Relaxed structures: Ga3PAsSb

Films of Ga3PAsSb with (11-20) faces were cut to different thicknesses. Each has the bulk's composition, and bare surfaces. Indices refer to the conventional cell of the ordered crystal (P3m1). The in-plane lattice was held at the bulk's, and all atoms relaxed.

The (11-20) surface of Ga3PAsSb (P3m1), 6.1 Å film, relaxed in PBEsol (VASP):
18
Lattice="9.9645 0 0 0 7.0287 0 0 0 17.0581" pbc="T T F"
Sb 7.406 3.421 6.061
As 0.946 1.16 6.289
P 4.07 5.884 6.443
Ga 6.36 5.694 6.805
Ga 9.927 3.319 6.879
Ga 3.264 0.989 6.988
Ga 0.315 0.231 8.529
Sb 7.608 0.2 8.529
P 4.233 2.527 8.529
Ga 6.626 2.652 8.529
As 0.983 4.84 8.529
Ga 3.477 4.847 8.529
Ga 3.264 0.989 10.07
Ga 9.927 3.319 10.179
Ga 6.36 5.694 10.253
P 4.07 5.884 10.615
As 0.946 1.16 10.769
Sb 7.406 3.421 10.997

The (11-20) surface of Ga3PAsSb (P3m1), 8.1 Å film, relaxed in PBEsol (VASP):
24
Lattice="9.9645 0 0 0 7.0287 0 0 0 19.0871" pbc="T T F"
Sb 7.45 3.455 5.933
As 0.924 1.146 6.313
P 4.059 5.881 6.485
Ga 6.337 5.618 6.879
Ga 9.897 3.281 6.98
Ga 3.202 0.947 7.131
Ga 6.562 2.533 8.276
Ga 0.199 0.116 8.437
Ga 3.461 4.779 8.493
Sb 7.524 0.122 8.594
P 4.205 2.474 8.593
As 0.983 4.791 8.588
As 0.983 1.277 10.499
Sb 7.524 3.637 10.493
P 4.205 5.988 10.495
Ga 3.461 1.265 10.594
Ga 0.199 3.63 10.65
Ga 6.562 6.048 10.811
Ga 3.202 4.461 11.957
Ga 9.897 6.795 12.107
Ga 6.337 2.103 12.208
P 4.059 2.367 12.602
As 0.924 4.661 12.774
Sb 7.45 6.969 13.154
